Relaxed structures: C6H10F6N2Si

Hydrostatic pressure was applied to C6H10F6N2Si. The atoms and the lattice relaxed at each pressure.

C6H10F6N2Si (P2/c), relaxed in HSE06+D3 (VASP):
{"group": "P2/c", "cell": {"a": 5.54, "b": 11.148, "c": 9.368, "beta": 125.51}, "sites": [["C", "4g", 0.0927, 0.4906, 0.3408], ["C", "4g", 0.0961, 0.2751, 0.3409], ["C", "4g", 0.1872, 0.3829, 0.4311], ["F", "4g", 0.1783, 0.1326, 0.9707], ["F", "4g", 0.2344, 0.0247, 0.7709], ["F", "4g", 0.2378, 0.2388, 0.7702], ["H", "4g", 0.0548, 0.1358, 0.4694], ["H", "4g", 0.1641, 0.4253, 0.9113], ["H", "4g", 0.2405, 0.0963, 0.384], ["H", "4g", 0.3335, 0.3812, 0.5727], ["H", "4g", 0.4019, 0.1826, 0.5614], ["N", "4g", 0.2031, 0.1653, 0.4429], ["Si", "2e", 0, 0.1336, 0.75]]}

C6H10F6N2Si (P2/c), relaxed in rVV10 (our DFT code):
{"group": "P2/c", "cell": {"a": 5.522, "b": 11.135, "c": 9.348, "beta": 125.44}, "sites": [["C", "4g", 0.0939, 0.4938, 0.3416], ["C", "4g", 0.0968, 0.2765, 0.3417], ["C", "4g", 0.1895, 0.3852, 0.433], ["F", "4g", 0.1948, 0.1342, 0.9754], ["F", "4g", 0.2337, 0.0247, 0.7646], ["F", "4g", 0.2368, 0.242, 0.7641], ["H", "4g", 0.0472, 0.1334, 0.4656], ["H", "4g", 0.1661, 0.4214, 0.9124], ["H", "4g", 0.2473, 0.0965, 0.3856], ["H", "4g", 0.3371, 0.3834, 0.5757], ["H", "4g", 0.3994, 0.1824, 0.5662], ["N", "4g", 0.2029, 0.1647, 0.4441], ["Si", "2e", 0, 0.1352, 0.75]]}

C6H10F6N2Si (P2/c), relaxed in r2SCAN+D3(BJ) (our DFT code):
{"group": "P2/c", "cell": {"a": 5.476, "b": 11.036, "c": 9.252, "beta": 125.59}, "sites": [["C", "4g", 0.0942, 0.493, 0.3422], ["C", "4g", 0.0969, 0.2752, 0.3423], ["C", "4g", 0.19, 0.3841, 0.4341], ["F", "4g", 0.1988, 0.1341, 0.9747], ["F", "4g", 0.2303, 0.0257, 0.7622], ["F", "4g", 0.2332, 0.2415, 0.7618], ["H", "4g", 0.0467, 0.1322, 0.4661], ["H", "4g", 0.1666, 0.422, 0.9134], ["H", "4g", 0.2456, 0.095, 0.3859], ["H", "4g", 0.3379, 0.3822, 0.5777], ["H", "4g", 0.3991, 0.1807, 0.5672], ["N", "4g", 0.2022, 0.1633, 0.4448], ["Si", "2e", 0, 0.1355, 0.75]]}

C6H10F6N2Si (P2/c), relaxed in r2SCAN+rVV10 (our DFT code):
{"group": "P2/c", "cell": {"a": 5.455, "b": 11.009, "c": 9.212, "beta": 125.58}, "sites": [["C", "4g", 0.0945, 0.4932, 0.3426], ["C", "4g", 0.097, 0.2748, 0.3427], ["C", "4g", 0.1905, 0.3839, 0.435], ["F", "4g", 0.2033, 0.1342, 0.9758], ["F", "4g", 0.2297, 0.0259, 0.7603], ["F", "4g", 0.2322, 0.2421, 0.76], ["H", "4g", 0.0437, 0.1305, 0.4648], ["H", "4g", 0.1673, 0.4215, 0.9143], ["H", "4g", 0.2484, 0.0944, 0.3868], ["H", "4g", 0.3388, 0.382, 0.5793], ["H", "4g", 0.3979, 0.1799, 0.5693], ["N", "4g", 0.2019, 0.1624, 0.4454], ["Si", "2e", 0, 0.1359, 0.75]]}

C6H10F6N2Si (P2/c), relaxed in LDA (CP2K):
{"group": "P2/c", "cell": {"a": 5.337, "b": 10.885, "c": 9.16, "beta": 125.03}, "sites": [["C", "4g", 0.0945, 0.4996, 0.8422], ["C", "4g", 0.0977, 0.2799, 0.3424], ["C", "4g", 0.1907, 0.3902, 0.434], ["F", "4g", 0.1898, 0.1288, 0.9744], ["F", "4g", 0.2401, 0.0195, 0.7674], ["F", "4g", 0.242, 0.2377, 0.7662], ["H", "4g", 0.042, 0.1355, 0.4679], ["H", "4g", 0.1675, 0.4124, 0.9139], ["H", "4g", 0.2486, 0.0963, 0.3832], ["H", "4g", 0.3413, 0.388, 0.5794], ["H", "4g", 0.4085, 0.1854, 0.5688], ["N", "4g", 0.2035, 0.1674, 0.4439], ["Si", "2e", 0, 0.1299, 0.75]]}

C6H10F6N2Si (P2/c), at 2 GPa, relaxed in HSE06+D3 (VASP):
{"group": "P2/c", "cell": {"a": 5.368, "b": 10.864, "c": 9.09, "beta": 125.45}, "sites": [["C", "4g", 0.0947, 0.4999, 0.8433], ["C", "4g", 0.0978, 0.2798, 0.3434], ["C", "4g", 0.1915, 0.3899, 0.4366], ["F", "4g", 0.2057, 0.1344, 0.9785], ["F", "4g", 0.2333, 0.0244, 0.7609], ["F", "4g", 0.2349, 0.243, 0.7598], ["H", "4g", 0.0394, 0.1324, 0.4614], ["H", "4g", 0.1679, 0.4139, 0.9162], ["H", "4g", 0.2559, 0.0989, 0.3877], ["H", "4g", 0.3404, 0.3883, 0.5823], ["H", "4g", 0.3969, 0.1838, 0.5716], ["N", "4g", 0.2024, 0.1662, 0.4452], ["Si", "2e", 0, 0.135, 0.75]]}

C6H10F6N2Si (P2/c), at 2 GPa, relaxed in rVV10 (our DFT code):
{"group": "P2/c", "cell": {"a": 5.367, "b": 10.88, "c": 9.079, "beta": 125.52}, "sites": [["C", "4g", 0.0956, 0.498, 0.8443], ["C", "4g", 0.0982, 0.2805, 0.3444], ["C", "4g", 0.1932, 0.3911, 0.4388], ["F", "4g", 0.2191, 0.1356, 0.9828], ["F", "4g", 0.233, 0.0246, 0.756], ["F", "4g", 0.2339, 0.2459, 0.7553], ["H", "4g", 0.0314, 0.1287, 0.4558], ["H", "4g", 0.1691, 0.4115, 0.9176], ["H", "4g", 0.2648, 0.0992, 0.3903], ["H", "4g", 0.3431, 0.3895, 0.5857], ["H", "4g", 0.3917, 0.1828, 0.5765], ["N", "4g", 0.2017, 0.165, 0.4462], ["Si", "2e", 0, 0.1366, 0.75]]}

C6H10F6N2Si (P2/c), at 2 GPa, relaxed in r2SCAN+D3(BJ) (our DFT code):
{"group": "P2/c", "cell": {"a": 5.334, "b": 10.786, "c": 8.999, "beta": 125.71}, "sites": [["C", "4g", 0.0961, 0.4988, 0.8448], ["C", "4g", 0.0983, 0.2791, 0.3448], ["C", "4g", 0.1938, 0.39, 0.4397], ["F", "4g", 0.2204, 0.1359, 0.9817], ["F", "4g", 0.23, 0.0259, 0.7548], ["F", "4g", 0.2309, 0.2458, 0.7542], ["H", "4g", 0.0321, 0.1282, 0.4577], ["H", "4g", 0.1702, 0.4121, 0.9185], ["H", "4g", 0.2609, 0.0973, 0.3902], ["H", "4g", 0.3441, 0.3883, 0.5873], ["H", "4g", 0.3928, 0.1811, 0.5771], ["N", "4g", 0.2012, 0.1636, 0.447], ["Si", "2e", 0, 0.1373, 0.75]]}

C6H10F6N2Si (P2/c), at 2 GPa, relaxed in r2SCAN+rVV10 (our DFT code):
{"group": "P2/c", "cell": {"a": 5.323, "b": 10.769, "c": 8.986, "beta": 125.78}, "sites": [["C", "4g", 0.0962, 0.4987, 0.845], ["C", "4g", 0.0983, 0.2788, 0.3451], ["C", "4g", 0.1939, 0.3899, 0.4403], ["F", "4g", 0.2228, 0.1358, 0.9823], ["F", "4g", 0.2301, 0.026, 0.7541], ["F", "4g", 0.2306, 0.246, 0.7535], ["H", "4g", 0.0299, 0.1271, 0.4566], ["H", "4g", 0.1705, 0.4118, 0.919], ["H", "4g", 0.2625, 0.0968, 0.391], ["H", "4g", 0.3444, 0.3882, 0.5883], ["H", "4g", 0.3918, 0.1805, 0.5783], ["N", "4g", 0.2007, 0.163, 0.4473], ["Si", "2e", 0, 0.1374, 0.75]]}

C6H10F6N2Si (P2/c), at 2 GPa, relaxed in LDA (CP2K):
{"group": "P2/c", "cell": {"a": 5.206, "b": 10.654, "c": 8.931, "beta": 125.08}, "sites": [["C", "4g", 0.0955, 0.4918, 0.8445], ["C", "4g", 0.0986, 0.2836, 0.3447], ["C", "4g", 0.1932, 0.3958, 0.4391], ["F", "4g", 0.2113, 0.1292, 0.9809], ["F", "4g", 0.2394, 0.2408, 0.7583], ["F", "4g", 0.2401, 0.0188, 0.7599], ["H", "4g", 0.0278, 0.1321, 0.4603], ["H", "4g", 0.1695, 0.403, 0.9183], ["H", "4g", 0.2614, 0.0985, 0.3864], ["H", "4g", 0.3451, 0.3938, 0.5881], ["H", "4g", 0.4026, 0.186, 0.5773], ["N", "4g", 0.202, 0.1679, 0.4457], ["Si", "2e", 0, 0.1305, 0.75]]}

C6H10F6N2Si (P2/c), at 4 GPa, relaxed in HSE06+D3 (VASP):
{"group": "P2/c", "cell": {"a": 5.275, "b": 10.699, "c": 8.905, "beta": 125.7}, "sites": [["C", "4g", 0.0964, 0.4947, 0.8455], ["C", "4g", 0.099, 0.2823, 0.3455], ["C", "4g", 0.1949, 0.3937, 0.4412], ["F", "4g", 0.2209, 0.1358, 0.984], ["F", "4g", 0.2333, 0.0246, 0.7562], ["F", "4g", 0.2335, 0.2457, 0.7548], ["H", "4g", 0.0293, 0.1295, 0.4553], ["H", "4g", 0.1714, 0.4076, 0.9204], ["H", "4g", 0.2659, 0.1003, 0.3905], ["H", "4g", 0.3463, 0.3923, 0.5901], ["H", "4g", 0.3928, 0.1835, 0.5787], ["N", "4g", 0.2016, 0.1662, 0.4467], ["Si", "2e", 0, 0.1363, 0.75]]}

C6H10F6N2Si (P2/c), at 4 GPa, relaxed in rVV10 (our DFT code):
{"group": "P2/c", "cell": {"a": 5.288, "b": 10.727, "c": 8.906, "beta": 125.79}, "sites": [["C", "4g", 0.0975, 0.4932, 0.8464], ["C", "4g", 0.0996, 0.2828, 0.3463], ["C", "4g", 0.197, 0.3946, 0.4432], ["F", "4g", 0.231, 0.1368, 0.988], ["F", "4g", 0.2329, 0.2485, 0.7518], ["F", "4g", 0.2337, 0.0249, 0.7526], ["H", "4g", 0.0229, 0.1258, 0.4495], ["H", "4g", 0.1731, 0.4058, 0.9218], ["H", "4g", 0.2751, 0.1007, 0.3932], ["H", "4g", 0.3494, 0.3933, 0.5931], ["H", "4g", 0.3871, 0.1822, 0.5828], ["N", "4g", 0.2013, 0.1649, 0.4474], ["Si", "2e", 0, 0.1378, 0.75]]}

C6H10F6N2Si (P2/c), at 4 GPa, relaxed in r2SCAN+D3(BJ) (our DFT code):
{"group": "P2/c", "cell": {"a": 5.253, "b": 10.639, "c": 8.835, "beta": 125.96}, "sites": [["C", "4g", 0.0978, 0.4941, 0.8467], ["C", "4g", 0.0996, 0.2814, 0.3467], ["C", "4g", 0.1973, 0.3935, 0.4439], ["F", "4g", 0.2304, 0.2481, 0.751], ["F", "4g", 0.231, 0.0261, 0.7518], ["F", "4g", 0.2318, 0.1369, 0.9867], ["H", "4g", 0.0236, 0.1255, 0.4517], ["H", "4g", 0.1738, 0.4065, 0.9224], ["H", "4g", 0.2706, 0.0988, 0.3929], ["H", "4g", 0.35, 0.392, 0.5944], ["H", "4g", 0.3888, 0.1806, 0.5831], ["N", "4g", 0.2007, 0.1636, 0.4481], ["Si", "2e", 0, 0.1383, 0.75]]}

C6H10F6N2Si (P2/c), at 4 GPa, relaxed in r2SCAN+rVV10 (our DFT code):
{"group": "P2/c", "cell": {"a": 5.246, "b": 10.626, "c": 8.822, "beta": 126.0}, "sites": [["C", "4g", 0.098, 0.4939, 0.847], ["C", "4g", 0.0997, 0.2813, 0.347], ["C", "4g", 0.1976, 0.3935, 0.4444], ["F", "4g", 0.2302, 0.2483, 0.7507], ["F", "4g", 0.2313, 0.0261, 0.7514], ["F", "4g", 0.2331, 0.1367, 0.9872], ["H", "4g", 0.0223, 0.1248, 0.451], ["H", "4g", 0.1743, 0.4061, 0.923], ["H", "4g", 0.2718, 0.0984, 0.3933], ["H", "4g", 0.3507, 0.392, 0.5954], ["H", "4g", 0.3884, 0.1801, 0.5841], ["N", "4g", 0.2006, 0.1632, 0.4484], ["Si", "2e", 0, 0.1384, 0.75]]}

C6H10F6N2Si (P2/c), at 4 GPa, relaxed in LDA (CP2K):
{"group": "P2/c", "cell": {"a": 5.136, "b": 10.515, "c": 8.762, "beta": 125.37}, "sites": [["C", "4g", 0.0973, 0.4884, 0.8466], ["C", "4g", 0.1, 0.2847, 0.3467], ["C", "4g", 0.1968, 0.398, 0.4435], ["F", "4g", 0.2252, 0.1318, 0.9863], ["F", "4g", 0.2379, 0.2445, 0.7541], ["F", "4g", 0.2397, 0.0207, 0.7556], ["H", "4g", 0.019, 0.1287, 0.4547], ["H", "4g", 0.1731, 0.3988, 0.9226], ["H", "4g", 0.2697, 0.0986, 0.3886], ["H", "4g", 0.3513, 0.3962, 0.5958], ["H", "4g", 0.3985, 0.1843, 0.5836], ["N", "4g", 0.2012, 0.1666, 0.4469], ["Si", "2e", 0, 0.1332, 0.75]]}

C6H10F6N2Si (P2/c), at 8 GPa, relaxed in HSE06+D3 (VASP):
{"group": "P2/c", "cell": {"a": 5.159, "b": 10.478, "c": 8.638, "beta": 126.14}, "sites": [["C", "4g", 0.0997, 0.4877, 0.8488], ["C", "4g", 0.1015, 0.2857, 0.3486], ["C", "4g", 0.2013, 0.3987, 0.4482], ["F", "4g", 0.2327, 0.2493, 0.7503], ["F", "4g", 0.2344, 0.025, 0.7516], ["F", "4g", 0.238, 0.1376, 0.9923], ["H", "4g", 0.0173, 0.1252, 0.4457], ["H", "4g", 0.1782, 0.3994, 0.9274], ["H", "4g", 0.2807, 0.1026, 0.394], ["H", "4g", 0.3572, 0.3978, 0.6021], ["H", "4g", 0.3869, 0.182, 0.5879], ["N", "4g", 0.2013, 0.1659, 0.4483], ["Si", "2e", 0, 0.138, 0.75]]}

C6H10F6N2Si (P2/c), at 8 GPa, relaxed in rVV10 (our DFT code):
{"group": "P2/c", "cell": {"a": 5.19, "b": 10.532, "c": 8.653, "beta": 126.37}, "sites": [["C", "4g", 0.1007, 0.4871, 0.8498], ["C", "4g", 0.1022, 0.2858, 0.3495], ["C", "4g", 0.2034, 0.3991, 0.4503], ["F", "4g", 0.2325, 0.2518, 0.7489], ["F", "4g", 0.2355, 0.0257, 0.7497], ["F", "4g", 0.2454, 0.1388, 0.9965], ["H", "4g", 0.0124, 0.1218, 0.4401], ["H", "4g", 0.1801, 0.3988, 0.929], ["H", "4g", 0.2885, 0.1029, 0.3966], ["H", "4g", 0.3605, 0.3984, 0.6053], ["H", "4g", 0.3817, 0.1802, 0.5913], ["N", "4g", 0.2009, 0.1646, 0.4487], ["Si", "2e", 0, 0.1396, 0.75]]}

C6H10F6N2Si (P2/c), at 8 GPa, relaxed in r2SCAN+D3(BJ) (our DFT code):
{"group": "P2/c", "cell": {"a": 5.152, "b": 10.447, "c": 8.592, "beta": 126.48}, "sites": [["C", "4g", 0.1008, 0.4878, 0.8499], ["C", "4g", 0.1021, 0.2846, 0.3498], ["C", "4g", 0.2034, 0.398, 0.4506], ["F", "4g", 0.2306, 0.2512, 0.7484], ["F", "4g", 0.2335, 0.0266, 0.7493], ["F", "4g", 0.2451, 0.1386, 0.9947], ["H", "4g", 0.0132, 0.1221, 0.4433], ["H", "4g", 0.1804, 0.3993, 0.9293], ["H", "4g", 0.2824, 0.1008, 0.3955], ["H", "4g", 0.3604, 0.3972, 0.6059], ["H", "4g", 0.3846, 0.1788, 0.5912], ["N", "4g", 0.2003, 0.1634, 0.4494], ["Si", "2e", 0, 0.1399, 0.75]]}

C6H10F6N2Si (P2/c), at 8 GPa, relaxed in r2SCAN+rVV10 (our DFT code):
{"group": "P2/c", "cell": {"a": 5.148, "b": 10.439, "c": 8.587, "beta": 126.54}, "sites": [["C", "4g", 0.1009, 0.4877, 0.8501], ["C", "4g", 0.1021, 0.2845, 0.3499], ["C", "4g", 0.2035, 0.398, 0.451], ["F", "4g", 0.2307, 0.2513, 0.7484], ["F", "4g", 0.2339, 0.0266, 0.7493], ["F", "4g", 0.2459, 0.1384, 0.995], ["H", "4g", 0.0119, 0.1216, 0.4427], ["H", "4g", 0.1808, 0.399, 0.9298], ["H", "4g", 0.283, 0.1005, 0.3958], ["H", "4g", 0.3607, 0.3973, 0.6067], ["H", "4g", 0.3842, 0.1784, 0.5919], ["N", "4g", 0.2, 0.1631, 0.4495], ["Si", "2e", 0, 0.1399, 0.75]]}

C6H10F6N2Si (P2/c), at 8 GPa, relaxed in LDA (CP2K):
{"group": "P2/c", "cell": {"a": 5.053, "b": 10.334, "c": 8.524, "beta": 126.01}, "sites": [["C", "4g", 0.1005, 0.4833, 0.8499], ["C", "4g", 0.1024, 0.287, 0.3498], ["C", "4g", 0.203, 0.4015, 0.4506], ["F", "4g", 0.2363, 0.2485, 0.7502], ["F", "4g", 0.2405, 0.0223, 0.7518], ["F", "4g", 0.2414, 0.1342, 0.9945], ["H", "4g", 0.0075, 0.1246, 0.4461], ["H", "4g", 0.1801, 0.3928, 0.9298], ["H", "4g", 0.2804, 0.0997, 0.3912], ["H", "4g", 0.3619, 0.4004, 0.6079], ["H", "4g", 0.3934, 0.1816, 0.5921], ["N", "4g", 0.2, 0.1655, 0.4483], ["Si", "2e", 0, 0.1358, 0.75]]}
